Computed properties of PbCdTe2O6 (Pm)

This crystal was modelled from PbCdSe2O6 (Pm; itself made from PbSO3 by substitution) by replacing Se by Te.

Method
Structure relaxed by PBEsol in the program VASP. Also run on that structure: the hybrid PBE0@PBE (GPAW).

Computing times, on virtual CPUs of a shared server
Method | k-points | One run
PBEsol (VASP) | 7×5×4 | not given
r2SCAN (GPAW) | 7×5×4 | 6.6 min on 8 CPUs
PBE0@PBE (GPAW) | 4×3×3 | 3.3 min on 6 CPUs
One run is the wall time to compute the 10-atom cell from scratch, at fixed geometry with those k-points, plus any analysis of its bands, orbitals and charges, which differs between methods.

An atom moved by 1.0 Å as the cell relaxed, so its bonds may not be those that it was built with. The cell's proportions changed by 40% as it relaxed. A machine-learned potential finds that this structure, once disturbed, distorts and gains at least 53 meV per atom. The PBE0@PBE k-mesh misses a band edge, which was reached by a step of 0.09 eV along the PBEsol bands. Spin-orbit coupling is left out of the properties listed below, though the crystal holds Pb and Te.

Structure
The crystal is monoclinic (Pm). Its primitive cell in JSON:
{"lattice_angstrom": [[3.958, 0.0, -0.6804], [0.0, 5.7792, 0.0], [-2.5241, 0.0, 7.4613]], "species": ["O", "O", "O", "O", "O", "O", "Te", "Te", "Cd", "Pb"], "fractional": [[0.0674, 0.7695, 0.3575], [0.8712, 0.2521, 0.6761], [0.8712, 0.7479, 0.6761], [0.0674, 0.2305, 0.3575], [0.5299, 0.0, 0.9913], [0.537, 0.5, 0.8448], [0.0638, 0.5, 0.8622], [0.0394, 0.0, 0.1784], [0.3427, 0.0, 0.6656], [0.6101, 0.5, 0.3904]]}

Stability
At 0 K, the machine-learned potential MACE-MPA-0 finds it unstable, with imaginary vibration at the zone centre (down to 70i cm⁻¹).

Properties
Method | Band gap (eV) | Formation energy (eV/atom) | Volume per atom (Å³) | Harmonic-mean electron mass (m_e)
PBEsol | 1.65 | −1.081 | 16.07 | 1.470
PBE0@PBE | 3.29 | n/a | n/a | n/a

In PBEsol the gap is indirect; the conduction edge is mainly O p and Te p.